Relaxed structures: GaBP2

The amount of Zn in strained GaBP2 was varied, by putting it in place of one B atom in cells of 28 and 16 atoms. In each cell the atoms and the lattice normal to the strained plane relaxed.

Zn substituting for B in GaBP2 (R3m), under +1.6% of biaxial strain in the (0001) plane ({111} on the underlying cubic axes), 14.3% Zn, relaxed in PBE (VASP):
{"group": "R3", "cell": {"a": 9.53, "c": 17.907}, "sites": [["B", "9b", 0.0378, 0.2319, 0.7383], ["B", "9b", 0.1497, 0.7133, 0.0684], ["Ga", "3a", 0, 0, 0.5702], ["Ga", "9b", 0.0504, 0.2452, 0.2366], ["Ga", "9b", 0.1401, 0.7155, 0.5683], ["P", "3a", 0, 0, 0.4359], ["P", "3a", 0, 0, 0.9471], ["P", "9b", 0.0486, 0.237, 0.6284], ["P", "9b", 0.0546, 0.268, 0.1062], ["P", "9b", 0.1373, 0.7099, 0.4366], ["P", "9b", 0.1455, 0.7153, 0.9576], ["Zn", "3a", 0, 0, 0.0753]]}

Zn substituting for B in GaBP2 (R3m), under +1.6% of biaxial strain in the (0001) plane ({111} on the underlying cubic axes), 25% Zn, relaxed in PBE (VASP):
{"group": "R3m", "cell": {"a": 7.204, "c": 17.995}, "sites": [["B", "9b", 0.0111, 0.5055, 0.0014], ["Ga", "3a", 0, 0, 0.502], ["Ga", "9b", 0.1674, 0.3348, 0.836], ["P", "3a", 0, 0, 0.1197], ["P", "3a", 0, 0, 0.6343], ["P", "9b", 0.0006, 0.5003, 0.1126], ["P", "9b", 0.18, 0.3601, 0.9667], ["Zn", "3a", 0, 0, 0.9942]]}
